Relaxed structures: Ga2AlN3

Films of Ga2AlN3 with (11-20) faces were cut to different thicknesses. Each has the bulk's composition, and bare surfaces. Indices refer to the conventional cell of the ordered crystal (P3m1). On the cubic axes of the simpler crystal in which Al and Ga aren't told apart, (11-20) is of the type {110}. The in-plane lattice was held at the bulk's, and all atoms relaxed.

The (11-20) surface of Ga2AlN3 (P3m1), 4.7 Å film, relaxed in PBEsol (VASP):
18
Lattice="7.7186 0 0 0 5.4594 0 0 0 16.1521" pbc="T T F"
N 1.905 2.689 6.425
N 6.986 4.487 6.447
N 4.494 0.837 6.533
Ga 0.08 2.856 6.644
Ga 2.675 1.033 6.658
Al 5.214 4.654 6.688
Al 5.12 1.771 8.076
N 7.004 1.758 8.076
Ga 2.549 3.59 8.076
N 4.493 3.566 8.076
N 1.865 5.389 8.076
Ga 7.657 5.406 8.076
Ga 2.675 1.033 9.494
Ga 0.08 2.856 9.508
Al 5.214 4.654 9.464
N 4.494 0.837 9.619
N 1.905 2.689 9.727
N 6.986 4.487 9.705

The (11-20) surface of Ga2AlN3 (P3m1), 6.3 Å film, relaxed in PBEsol (VASP):
24
Lattice="7.7186 0 0 0 5.4594 0 0 0 17.7281" pbc="T T F"
N 1.906 2.693 6.434
N 6.995 4.495 6.456
N 4.492 0.837 6.559
Ga 2.678 1.044 6.706
Ga 0.086 2.866 6.699
Al 5.231 4.67 6.744
Al 5.126 1.795 8.022
Ga 2.569 3.608 8.006
Ga 7.68 5.432 7.996
N 7.007 1.777 8.064
N 4.514 3.589 8.081
N 1.887 5.409 8.067
N 4.514 0.86 9.648
Ga 2.569 0.878 9.723
N 1.887 2.679 9.661
Ga 7.68 2.702 9.732
Al 5.126 4.525 9.706
N 7.007 4.507 9.664
Ga 0.086 0.136 11.03
Al 5.231 1.941 10.984
Ga 2.678 3.774 11.022
N 4.492 3.567 11.169
N 6.995 1.765 11.272
N 1.906 5.423 11.294

The (11-20) surface of Ga2AlN3 (P3m1), 7.9 Å film, relaxed in PBEsol (VASP):
30
Lattice="7.7186 0 0 0 5.4594 0 0 0 19.3041" pbc="T T F"
N 1.916 2.707 6.426
N 6.998 4.505 6.452
N 4.5 0.845 6.566
Ga 2.687 1.059 6.691
Ga 0.096 2.88 6.676
Al 5.235 4.675 6.738
Ga 2.567 3.609 8.026
Ga 7.676 5.43 8.02
Al 5.129 1.794 8.05
N 7.015 1.783 8.051
N 4.514 3.591 8.084
N 1.889 5.413 8.054
Ga 2.573 0.877 9.652
N 4.537 0.888 9.652
N 1.913 2.705 9.652
Ga 7.686 2.704 9.652
Al 5.12 4.527 9.652
N 7.013 4.528 9.652
N 4.514 3.591 11.221
N 1.889 5.413 11.25
Al 5.129 1.794 11.254
N 7.015 1.783 11.253
Ga 2.567 3.609 11.279
Ga 7.676 5.43 11.284
Ga 2.687 1.059 12.613
Ga 0.096 2.88 12.628
Al 5.235 4.675 12.566
N 4.5 0.845 12.738
N 1.916 2.707 12.878
N 6.998 4.505 12.853

The (11-20) surface of Ga2AlN3 (P3m1), 9.5 Å film, relaxed in PBEsol (VASP):
36
Lattice="7.7186 0 0 0 5.4594 0 0 0 20.8802" pbc="T T F"
N 1.919 2.712 6.426
N 7 4.508 6.451
N 4.504 0.85 6.573
Ga 2.691 1.065 6.693
Ga 0.098 2.883 6.679
Al 5.238 4.68 6.745
Ga 2.574 3.618 8.017
Ga 7.683 5.439 8.007
Al 5.134 1.801 8.051
N 7.018 1.789 8.052
N 4.519 3.597 8.091
N 1.893 5.42 8.052
N 1.912 2.704 9.641
N 7.016 4.529 9.641
Ga 2.573 0.879 9.665
N 4.533 0.886 9.656
Ga 7.685 2.706 9.669
Al 5.124 4.528 9.675
Al 5.124 1.799 11.206
N 7.016 1.799 11.239
Ga 2.573 3.609 11.215
N 4.533 3.615 11.224
N 1.912 5.434 11.239
Ga 7.685 5.435 11.211
N 4.519 0.868 12.789
N 1.893 2.69 12.828
Al 5.134 4.53 12.829
N 7.018 4.519 12.828
Ga 2.574 0.889 12.863
Ga 7.683 2.709 12.874
Al 5.238 1.95 14.135
Ga 0.098 0.154 14.201
Ga 2.691 3.794 14.187
N 4.504 3.58 14.307
N 7 1.778 14.43
N 1.919 5.442 14.454
